Relaxed structures: LiCuSc2Se4

Shear strain was applied to LiCuSc2Se4 between [100] and [001]. The strain is the decrease of the right angle between them, in hundredths of a radian. Indices refer to the conventional cell of the ordered crystal (I-42m). On the tetragonal axes of the simpler crystal in which Li and Cu aren't told apart, [001] is of the type <001> and [100] is of the type <110>. Only the atoms relaxed in the strained cells.

LiCuSc2Se4 (I-42m), relaxed in r2SCAN (our DFT code):
{"group": "I-42m", "cell": {"a": 5.924, "c": 11.476}, "sites": [["Cu", "2b", 0, 0, 0.5], ["Li", "2a", 0, 0, 0], ["Sc", "4d", 0, 0.5, 0.25], ["Se", "8i", 0.2416, 0.2416, 0.6199]]}

LiCuSc2Se4 (I-42m), relaxed in vdW-DF2 (VASP):
{"group": "I-42m", "cell": {"a": 6.049, "c": 11.894}, "sites": [["Cu", "2b", 0, 0, 0.5], ["Li", "2a", 0, 0, 0], ["Sc", "4d", 0, 0.5, 0.25], ["Se", "8i", 0.2472, 0.2472, 0.6222]]}

LiCuSc2Se4 (I-42m), relaxed in r2SCAN+D3(BJ)-ATM (our DFT code):
{"group": "I-42m", "cell": {"a": 5.899, "c": 11.394}, "sites": [["Cu", "2b", 0, 0, 0.5], ["Li", "2a", 0, 0, 0], ["Sc", "4d", 0, 0.5, 0.25], ["Se", "8i", 0.2425, 0.2425, 0.6191]]}

LiCuSc2Se4 (I-42m), relaxed in rev-vdW-DF2 (CP2K):
{"group": "I-42m", "cell": {"a": 5.924, "c": 11.545}, "sites": [["Cu", "2b", 0, 0, 0.5], ["Li", "2a", 0, 0, 0], ["Sc", "4d", 0, 0.5, 0.25], ["Se", "8i", 0.244, 0.244, 0.6197]]}

LiCuSc2Se4 (I-42m), +1.8% shear strain between [100] and [001], relaxed in r2SCAN (our DFT code):
{"group": "C2", "cell": {"a": 12.819, "b": 5.924, "c": 5.924, "beta": 116.49}, "sites": [["Cu", "2b", 0, 0.4992, 0.5], ["Li", "2a", 0, 0.9992, 0], ["Sc", "4c", 0.25, 0.4973, 0.2498], ["Se", "4c", 0.1199, 0.2601, 0.8606], ["Se", "4c", 0.1199, 0.7433, 0.3775]]}

LiCuSc2Se4 (I-42m), +1.8% shear strain between [100] and [001], relaxed in PBEsol (our DFT code):
{"group": "C2", "cell": {"a": 12.673, "b": 5.879, "c": 5.879, "beta": 116.6}, "sites": [["Cu", "2b", 0, 0.4993, 0.5], ["Li", "2a", 0, 0.9992, 0], ["Sc", "4c", 0.25, 0.497, 0.2497], ["Se", "4c", 0.1187, 0.2608, 0.8587], ["Se", "4c", 0.1188, 0.7429, 0.3767]]}

LiCuSc2Se4 (I-42m), +1.8% shear strain between [100] and [001], relaxed in vdW-DF2 (VASP):
{"group": "C2", "cell": {"a": 13.247, "b": 6.05, "c": 6.05, "beta": 116.14}, "sites": [["Cu", "2b", 0, 0.4989, 0.5], ["Li", "2a", 0, 0.9987, 0], ["Sc", "4c", 0.25, 0.498, 0.25], ["Se", "4c", 0.1223, 0.2544, 0.8692], ["Se", "4c", 0.1223, 0.7488, 0.3749]]}

LiCuSc2Se4 (I-42m), +1.8% shear strain between [100] and [001], relaxed in rev-vdW-DF2 (CP2K):
{"group": "C2", "cell": {"a": 12.88, "b": 5.924, "c": 5.925, "beta": 116.35}, "sites": [["Cu", "2b", 0, 0.4975, 0.5], ["Li", "2a", 0, 0.9985, 0], ["Sc", "4c", 0.25, 0.4982, 0.2501], ["Se", "4c", 0.1196, 0.7459, 0.3757], ["Se", "4c", 0.1198, 0.2579, 0.8637]]}

LiCuSc2Se4 (I-42m), +3.6% shear strain between [100] and [001], relaxed in r2SCAN (our DFT code):
{"group": "C2", "cell": {"a": 12.725, "b": 5.924, "c": 5.925, "beta": 115.67}, "sites": [["Cu", "2b", 0, 0.4978, 0.5], ["Li", "2a", 0, 0.9979, 0], ["Sc", "4c", 0.2499, 0.4952, 0.2496], ["Se", "4c", 0.1198, 0.2618, 0.8602], ["Se", "4c", 0.12, 0.7452, 0.3773]]}

LiCuSc2Se4 (I-42m), +3.6% shear strain between [100] and [001], relaxed in PBEsol (our DFT code):
{"group": "C2", "cell": {"a": 12.579, "b": 5.879, "c": 5.88, "beta": 115.79}, "sites": [["Cu", "2b", 0, 0.4987, 0.5], ["Li", "2a", 0, 0.9985, 0], ["Sc", "4c", 0.2499, 0.494, 0.2495], ["Se", "4c", 0.1188, 0.2625, 0.8575], ["Se", "4c", 0.1188, 0.7448, 0.3756]]}

LiCuSc2Se4 (I-42m), +3.6% shear strain between [100] and [001], relaxed in vdW-DF2 (VASP):
{"group": "C2", "cell": {"a": 13.15, "b": 6.05, "c": 6.051, "beta": 115.31}, "sites": [["Cu", "2b", 0, 0.4972, 0.5], ["Li", "2a", 0, 0.9968, 0], ["Sc", "4c", 0.2499, 0.4965, 0.2498], ["Se", "4c", 0.1221, 0.256, 0.8694], ["Se", "4c", 0.1224, 0.7505, 0.3753]]}

LiCuSc2Se4 (I-42m), +3.6% shear strain between [100] and [001], relaxed in rev-vdW-DF2 (CP2K):
{"group": "C2", "cell": {"a": 12.786, "b": 5.924, "c": 5.925, "beta": 115.53}, "sites": [["Cu", "2b", 0, 0.4942, 0.5], ["Li", "2a", 0, 0.9972, 0], ["Sc", "4c", 0.2499, 0.4966, 0.2504], ["Se", "4c", 0.1195, 0.7479, 0.3758], ["Se", "4c", 0.12, 0.2598, 0.8639]]}

LiCuSc2Se4 (I-42m), +5.4% shear strain between [100] and [001], relaxed in r2SCAN (our DFT code):
{"group": "C2", "cell": {"a": 12.631, "b": 5.924, "c": 5.926, "beta": 114.84}, "sites": [["Cu", "2b", 0, 0.4967, 0.5], ["Li", "2a", 0, 0.9967, 0], ["Sc", "4c", 0.2498, 0.4929, 0.2494], ["Se", "4c", 0.1199, 0.2635, 0.8597], ["Se", "4c", 0.1201, 0.747, 0.377]]}

LiCuSc2Se4 (I-42m), +5.4% shear strain between [100] and [001], relaxed in PBEsol (our DFT code):
{"group": "C2", "cell": {"a": 12.486, "b": 5.879, "c": 5.881, "beta": 114.96}, "sites": [["Cu", "2b", 0, 0.4979, 0.5], ["Li", "2a", 0, 0.9976, 0], ["Sc", "4c", 0.2498, 0.4912, 0.2492], ["Se", "4c", 0.1188, 0.2643, 0.8565], ["Se", "4c", 0.1189, 0.7468, 0.3749]]}

LiCuSc2Se4 (I-42m), +5.4% shear strain between [100] and [001], relaxed in vdW-DF2 (VASP):
{"group": "C2", "cell": {"a": 13.054, "b": 6.05, "c": 6.052, "beta": 114.48}, "sites": [["Cu", "2b", 0, 0.4958, 0.5], ["Li", "2a", 0, 0.9952, 0], ["Sc", "4c", 0.2499, 0.4947, 0.2497], ["Se", "4c", 0.1221, 0.2576, 0.8694], ["Se", "4c", 0.1225, 0.7522, 0.3756]]}

LiCuSc2Se4 (I-42m), +5.4% shear strain between [100] and [001], relaxed in r2SCAN+D3(BJ)-ATM (our DFT code):
{"group": "C2", "cell": {"a": 12.551, "b": 5.898, "c": 5.9, "beta": 114.9}, "sites": [["Cu", "2b", 0, 0.4969, 0.5], ["Li", "2a", 0, 0.9969, 0], ["Sc", "4c", 0.2498, 0.4923, 0.2494], ["Se", "4c", 0.1191, 0.2627, 0.8594], ["Se", "4c", 0.1193, 0.7481, 0.3748]]}

LiCuSc2Se4 (I-42m), +5.4% shear strain between [100] and [001], relaxed in rev-vdW-DF2 (CP2K):
{"group": "C2", "cell": {"a": 12.692, "b": 5.924, "c": 5.927, "beta": 114.7}, "sites": [["Cu", "2b", 0, 0.4933, 0.5], ["Li", "2a", 0, 0.9962, 0], ["Sc", "4c", 0.2499, 0.4939, 0.2502], ["Se", "4c", 0.1196, 0.7497, 0.3751], ["Se", "4c", 0.12, 0.2616, 0.8631]]}
